Computed properties of CsNaTeBr4Cl2 (C2)

This crystal was derived from KNaTeBr6 (P312) by replacing 33.3% of the Br by Cl in an ordered pattern, then replacing K by Cs.

How was it computed?
Structure relaxed by HSE06 in our DFT code. Also run on that structure: rSCAN (VASP). Relaxed separately: r2SCAN (our DFT code).

Computing times, on virtual CPUs of a shared AMD EPYC server
Method | k-points | One run
HSE06 (our DFT code) | 4×4×4 | 2.4 min on 2 CPUs
r2SCAN (our DFT code) | 4×4×4 | 90 s on 1 CPU
rSCAN (VASP) | 4×4×4 | not given
HSE12 (our DFT code) | 3×3×3 | 81 s on 2 CPUs
One run is the wall time to compute the 9-atom cell from scratch, at fixed geometry with those k-points, plus any analysis of its bands, orbitals and charges, which differs between methods. Semilocal runs correct the energies, forces and stresses of HSE12 (our DFT code) for a coarse k-mesh, and a single run's time leaves them out.

Spin-orbit coupling is left out of the properties listed below, though the crystal holds Te. The formation energy's elemental references include the Br2 molecule.

Where are the atoms?
data_CsNaTeBr4Cl2
_symmetry_space_group_name_H-M 'C2'
_symmetry_Int_Tables_number 5
_cell_length_a 7.233
_cell_length_b 12.912
_cell_length_c 7.85
_cell_angle_alpha 90
_cell_angle_beta 92.78
_cell_angle_gamma 90
loop_
_atom_site_label
_atom_site_fract_x
_atom_site_fract_y
_atom_site_fract_z
Na1 0 0.3297 0.5
Cs1 0 0.0221 0
Br1 0.1447 0.8065 0.2915
Br2 0.1093 0.5111 0.2892
Cl1 0.1923 0.1743 0.3284
Te1 0 0.6643 0.5

What is known of its stability?
At 0 K, HSE06 finds no imaginary vibration at the zone centre, though PBEsol in our DFT code finds a vibration that is very soft or unstable.

What does the calculation predict?
Method | Band gap (eV) | Formation energy (eV/atom) | Volume per atom (Å³) | Harmonic-mean electron mass (m_e)
HSE06 | 3.48 | −1.156 | 40.68 | n/a
r2SCAN | 2.97 | −1.281 | 39.70 | 1.957
rSCAN | 3.02 | n/a | n/a | 1.870

In HSE06 the gap is indirect. Local-orbital LDA in the program CP2K has no result, as it relaxes the crystal to another structure. The machine-learned potential PET-OMAD-S+D3(BJ) has no result, as it relaxes the crystal to another structure.